Relaxed structures: Sb2AsS2

In Sb2AsS2, one Sb atom in 12 (3-fold site) was replaced by Ca or Rh. All runs used one cell of 30 atoms, in which the atoms and the lattice relaxed.

Sb2AsS2 (C2/m), relaxed in vdW-DF2 (VASP):
{"group": "C2/m", "cell": {"a": 11.533, "b": 4.128, "c": 13.398, "beta": 115.24}, "sites": [["As", "4i", 0.1167, 0, 0.5151], ["S", "4i", 0.0368, 0.5, 0.7381], ["S", "4i", 0.1713, 0.5, 0.0695], ["Sb", "4i", 0.0976, 0, 0.8967], ["Sb", "4i", 0.2149, 0.5, 0.6705]]}

Ca substituting for Sb (3-fold site) in Sb2AsS2 (C2/m), 1 in 12, relaxed in r2SCAN+D3(BJ) (VASP):
30
Lattice="5.34 -5.8961 -0.2066 -5.34 -5.8961 0.2066 -4.9629 0 -11.2831" pbc="T T T"
S -1.126 -7.848 -10.383
Sb -8.828 -5.896 -10.379
S -1.126 -3.944 -10.383
S -6.425 -5.896 -10.333
Sb -3.544 -7.771 -10.012
Sb -3.544 -4.021 -10.012
S -3.399 -9.81 -8.297
S -3.238 -5.896 -8.325
S -3.399 -1.982 -8.297
Ca -0.382 -5.896 -8.25
Sb -6.353 -7.842 -7.316
Sb -6.353 -3.95 -7.316
As -1.217 -7.779 -5.871
As -1.217 -4.013 -5.871
As 1.624 -5.896 -5.7
As -3.591 -7.831 -5.476
As -6.648 -5.896 -5.486
As -3.591 -3.961 -5.476
Sb 1.141 -7.889 -3.971
Sb 1.141 -3.903 -3.971
Sb -3.982 -5.896 -3.652
S -1.579 -5.896 -2.865
S -1.734 -9.856 -2.841
S -1.734 -1.936 -2.841
Sb 3.772 -5.896 -1.293
Sb -1.409 -7.885 -1.07
Sb -1.409 -3.907 -1.07
S 1.391 -5.896 -0.88
S -3.843 -7.825 -0.804
S -3.843 -3.967 -0.804

Ca substituting for Sb (3-fold site) in Sb2AsS2 (C2/m), 1 in 12, relaxed in rev-vdW-DF2 (VASP):
30
Lattice="5.3414 -5.9003 -0.1922 -5.3414 -5.9003 0.1922 -4.9939 0 -11.2632" pbc="T T T"
S -1.123 -7.842 -10.341
Sb -8.845 -5.9 -10.307
S -6.412 -5.9 -10.29
S -1.123 -3.958 -10.341
Sb -3.59 -7.787 -10.013
Sb -3.59 -4.013 -10.013
S -3.448 -9.844 -8.265
S -3.291 -5.9 -8.269
S -3.448 -1.956 -8.265
Ca -0.458 -5.9 -8.229
Sb -6.335 -7.866 -7.359
Sb -6.335 -3.935 -7.359
As -1.233 -7.767 -5.805
As -1.233 -4.033 -5.805
As 1.575 -5.9 -5.696
As -3.666 -7.845 -5.492
As -6.649 -5.9 -5.481
As -3.666 -3.955 -5.492
Sb 1.129 -7.883 -3.885
Sb 1.129 -3.917 -3.885
Sb -4.074 -5.9 -3.619
S -1.682 -9.861 -2.895
S -1.59 -5.9 -2.914
S -1.682 -1.94 -2.895
Sb 3.821 -5.9 -1.276
Sb -1.386 -7.887 -1.106
Sb -1.386 -3.914 -1.106
S 1.388 -5.9 -0.908
S -3.853 -7.86 -0.819
S -3.853 -3.941 -0.819

Ca substituting for Sb (3-fold site) in Sb2AsS2 (C2/m), 1 in 12, relaxed in vdW-DF2 (VASP):
30
Lattice="5.6438 -6.1386 -0.2359 -5.6438 -6.1386 0.2359 -5.2138 0 -12.07" pbc="T T T"
Sb -9.228 -6.139 -11.108
S -6.755 -6.139 -11.108
S -1.111 -8.163 -11.023
S -1.111 -4.114 -11.023
Sb -3.591 -8.09 -10.677
Sb -3.591 -4.187 -10.677
S -3.602 -10.215 -8.874
S -3.356 -6.139 -8.929
Ca -0.462 -6.139 -8.935
S -3.602 -2.062 -8.874
Sb -6.795 -8.145 -7.835
Sb -6.795 -4.132 -7.835
As -1.261 -8.114 -6.317
As -1.261 -4.163 -6.317
As 1.717 -6.139 -6.125
As -7.055 -6.139 -5.892
As -3.735 -8.133 -5.845
As -3.735 -4.145 -5.845
Sb 1.247 -8.212 -4.317
Sb 1.247 -4.065 -4.317
Sb -4.101 -6.139 -3.924
S -1.857 -10.272 -2.988
S -1.647 -6.139 -3.008
S -1.857 -2.005 -2.988
Sb 3.876 -6.139 -1.452
Sb -1.568 -8.206 -1.146
Sb -1.568 -4.071 -1.146
S 1.46 -6.139 -0.9
S -4.056 -8.139 -0.812
S -4.056 -4.138 -0.812

Rh substituting for Sb (3-fold site) in Sb2AsS2 (C2/m), 1 in 12, relaxed in r2SCAN+D3(BJ) (VASP):
30
Lattice="5.3189 -5.841 -0.1743 -5.3189 -5.841 0.1743 -5.0096 0 -11.2045" pbc="T T T"
S -6.379 -9.688 -10.291
S -6.48 -5.841 -10.307
S -6.379 -1.994 -10.291
Sb -8.93 -5.841 -10.097
Sb -3.427 -7.7 -9.966
Sb -3.427 -3.982 -9.966
S -3.393 -9.716 -8.304
S -3.393 -1.966 -8.304
S -2.827 -5.841 -8.145
Sb -6.315 -7.822 -7.392
Sb -6.315 -3.86 -7.392
Rh -0.722 -5.841 -7.13
As -1.327 -7.684 -5.747
As 1.406 -5.841 -5.697
As -1.327 -3.998 -5.747
As -6.791 -5.841 -5.624
As -3.766 -7.743 -5.495
As -3.766 -3.939 -5.495
Sb 1.164 -7.827 -3.864
Sb 1.164 -3.855 -3.864
Sb -4.082 -5.841 -3.635
S -1.718 -9.746 -3.008
S -1.718 -1.936 -3.008
S -1.707 -5.841 -2.928
Sb 3.819 -5.841 -1.426
Sb -1.434 -7.798 -1.047
S 1.45 -5.841 -1.017
Sb -1.434 -3.884 -1.047
S -3.863 -7.826 -0.743
S -3.863 -3.856 -0.743

Rh substituting for Sb (3-fold site) in Sb2AsS2 (C2/m), 1 in 12, relaxed in rev-vdW-DF2 (VASP):
30
Lattice="5.3177 -5.8907 -0.1644 -5.3177 -5.8907 0.1644 -5.0264 0 -11.1167" pbc="T T T"
S -6.383 -9.795 -10.19
S -6.47 -5.891 -10.184
S -6.383 -1.986 -10.19
Sb -8.953 -5.891 -9.959
Sb -3.483 -7.766 -9.9
Sb -3.483 -4.015 -9.9
S -3.441 -9.802 -8.2
S -3.441 -1.979 -8.2
S -2.882 -5.891 -8.035
Sb -6.291 -7.896 -7.379
Sb -6.291 -3.885 -7.379
Rh -0.736 -5.891 -7.092
As -1.323 -7.745 -5.689
As 1.39 -5.891 -5.656
As -1.323 -4.036 -5.689
As -6.757 -5.891 -5.578
As -3.805 -7.815 -5.474
As -3.805 -3.966 -5.474
Sb 1.152 -7.891 -3.785
Sb 1.152 -3.89 -3.785
Sb -4.131 -5.891 -3.588
S -1.673 -9.822 -3.024
S -1.673 -1.959 -3.024
S -1.686 -5.891 -2.947
Sb 3.858 -5.891 -1.373
Sb -1.419 -7.866 -1.068
Sb -1.419 -3.916 -1.068
S 1.431 -5.891 -1.046
S -3.882 -7.905 -0.772
S -3.882 -3.877 -0.772

Rh substituting for Sb (3-fold site) in Sb2AsS2 (C2/m), 1 in 12, relaxed in vdW-DF2 (VASP):
30
Lattice="5.6532 -6.1237 -0.1711 -5.6532 -6.1237 0.1711 -5.3571 0 -12.0027" pbc="T T T"
S -6.784 -10.124 -11.071
S -6.919 -6.124 -11.126
S -6.784 -2.124 -11.071
Sb -9.462 -6.124 -10.92
Sb -3.522 -8.067 -10.6
Sb -3.522 -4.18 -10.6
S -3.585 -10.113 -8.92
S -3.585 -2.135 -8.92
S -2.987 -6.124 -8.721
Sb -6.816 -8.213 -7.91
Sb -6.816 -4.035 -7.91
Rh -0.88 -6.124 -7.575
As -1.46 -8.059 -6.153
As -1.46 -4.188 -6.153
As -7.283 -6.124 -6.088
As 1.472 -6.124 -6.088
As -3.998 -8.094 -5.835
As -3.998 -4.153 -5.835
Sb 1.301 -8.204 -4.167
Sb 1.301 -4.044 -4.167
Sb -4.245 -6.124 -3.876
S -1.874 -10.222 -3.217
S -1.874 -2.025 -3.217
S -1.818 -6.124 -3.099
Sb 3.878 -6.124 -1.597
Sb -1.605 -8.163 -1.107
S 1.484 -6.124 -1.12
Sb -1.605 -4.084 -1.107
S -4.109 -8.146 -0.763
S -4.109 -4.101 -0.763
